Relaxed structures: In3GaSe2S2

The amount of I in In3GaSe2S2 was varied, by putting it in place of one S atom (site 1 of 2) in cells of 32 and 16 atoms. In each cell the atoms and the lattice relaxed.

I substituting for S (site 1 of 2) in In3GaSe2S2 (P3m1), 12.5% I, spin-polarized, relaxed in PBE+D3(BJ) (VASP):
{"group": "P3m1", "cell": {"a": 7.836, "c": 16.475}, "sites": [["Ga", "1a", 0, 0, 0.3305], ["Ga", "3d", 0.5006, 0.0012, 0.3311], ["I", "1a", 0, 0, 0.5824], ["In", "1a", 0, 0, 0.1711], ["In", "1c", "2/3", "1/3", 0.6638], ["In", "1c", "2/3", "1/3", 0.8345], ["In", "3d", 0.1653, 0.3306, 0.8414], ["In", "3d", 0.1908, 0.3817, 0.6738], ["In", "3d", 0.5006, 0.0012, 0.1718], ["S", "1a", 0, 0, 0.9135], ["S", "3d", 0.5018, 0.0037, 0.9081], ["S", "3d", 0.5026, 0.0052, 0.5902], ["Se", "1c", "2/3", "1/3", 0.0892], ["Se", "1c", "2/3", "1/3", 0.4002], ["Se", "3d", 0.167, 0.334, 0.3985], ["Se", "3d", 0.1671, 0.3343, 0.09]]}

I substituting for S (site 1 of 2) in In3GaSe2S2 (P3m1), 25% I, relaxed in PBE+D3(BJ) (VASP):
16
Lattice="1.9492 -3.3765 0.0007 1.9495 3.3766 0 0.0059 -0.0034 33.1543" pbc="T T T"
Se 1.674 -0.969 1.296
In 1.673 1.282 2.654
Ga 1.675 1.281 5.277
Se 1.675 -0.97 6.409
I 1.691 1.272 9.695
In 1.694 -0.981 11.807
In 1.702 1.265 14.162
S 3.651 0.14 15.381
Se 1.717 -0.995 18.193
In 1.718 1.256 19.547
Ga 1.714 1.258 22.17
Se 1.714 -0.993 23.3
S 1.703 1.265 26.316
In 1.703 -0.986 27.489
In 1.698 -0.983 30.286
S 1.697 1.268 31.46
